Relaxed structures: Sr2RuNbO6

One point defect at a time was put into Sr2RuNbO6: O vacancy (6-fold site); Sr vacancy; Nb-on-Sr antisite. The perfect cell has 30 atoms. Its lattice was held, and the atoms relaxed.

A neutral O vacancy (6-fold site) in Sr2RuNbO6 (I4/m), 30-atom cell, spin-polarized, relaxed in PBEsol (VASP):
29
Lattice="3.9435 0 -3.9435 3.9435 0 3.9435 0 -11.9217 3.9435" pbc="T T T"
O 4.225 -4 -1.988
O 1.96 -4 -0.288
Ru 3.943 -11.726 -0.006
Nb 3.943 -7.92 -0.006
O 3.943 -5.99 -0.006
Ru 3.943 -3.975 -0.006
O 3.943 -1.979 -0.006
O 5.925 -4 0.276
O 4.08 -8.03 1.939
O 3.757 -11.852 1.966
Sr 1.971 -9.951 1.966
Sr 5.914 -9.951 1.966
Sr 1.971 -5.966 1.966
Sr 5.914 -5.966 1.966
O 3.661 -4 1.977
Sr 1.971 -1.965 1.966
Sr 5.914 -1.965 1.966
O 5.914 -11.852 3.752
O 1.943 -8.03 3.8
Nb 3.943 -11.902 3.938
O 3.943 -9.959 3.938
Ru 3.943 -7.997 3.938
O 3.943 -5.981 3.938
Nb 3.943 -3.977 3.938
O 3.943 -2.044 3.938
O 1.971 -11.852 4.123
O 5.942 -8.03 4.075
O 4.128 -11.852 5.909
O 3.805 -8.03 5.937

A neutral Sr vacancy in Sr2RuNbO6 (I4/m), 30-atom cell, spin-polarized, relaxed in PBEsol (VASP):
{"group": "I-4", "cell": {"a": 5.577, "c": 23.843}, "sites": [["Nb", "2a", 0, 0, 0], ["Nb", "4e", 0, 0, 0.3294], ["O", "4e", 0, 0, 0.0831], ["O", "4e", 0, 0, 0.2494], ["O", "4e", 0, 0, 0.4168], ["O", "8g", 0.2185, 0.7196, 0.9996], ["O", "8g", 0.2418, 0.258, 0.1647], ["O", "8g", 0.2468, 0.7468, 0.1646], ["Ru", "2b", 0, 0, 0.5], ["Ru", "4e", 0, 0, 0.1672], ["Sr", "2c", 0, 0.5, 0.25], ["Sr", "4f", 0, 0.5, 0.0859], ["Sr", "4f", 0, 0.5, 0.5898]]}

A neutral Nb-on-Sr antisite in Sr2RuNbO6 (I4/m), 30-atom cell, spin-polarized, relaxed in PBEsol (VASP):
30
Lattice="3.9435 0 -3.9435 3.9435 0 3.9435 0 -11.9217 3.9435" pbc="T T T"
O 4.036 -3.983 -2.043
O 5.851 -0.207 -0.271
O 4.236 -5.997 -0.104
O 1.971 -4.183 -0.113
Ru 3.978 -3.963 -0.052
Nb 3.841 -7.891 -0.048
O 5.963 -3.714 0.02
O 3.761 -1.959 -0.001
Ru 3.926 -11.835 0.115
Nb 3.904 -0.053 0.095
O 3.284 -9.868 0.371
Nb 1.884 -10.163 1.798
O 4.369 -7.883 1.846
Sr 5.926 -5.892 1.922
Sr 2.004 -5.807 1.945
O 3.908 -3.935 1.94
Sr 1.955 -2.102 1.949
Sr 5.933 -2.073 1.959
O 3.34 -11.579 2.126
Sr 5.826 -9.886 2.051
O 1.913 -8.861 3.24
O 3.648 -5.949 3.83
Ru 3.954 -8.011 3.888
Nb 3.963 -3.968 3.894
O 4.218 -1.964 3.929
O 5.915 -7.574 4.192
O 4.441 -9.946 4.279
O 2.032 -11.756 4.463
O 3.605 -7.993 5.901
O 4.529 -11.75 6.014
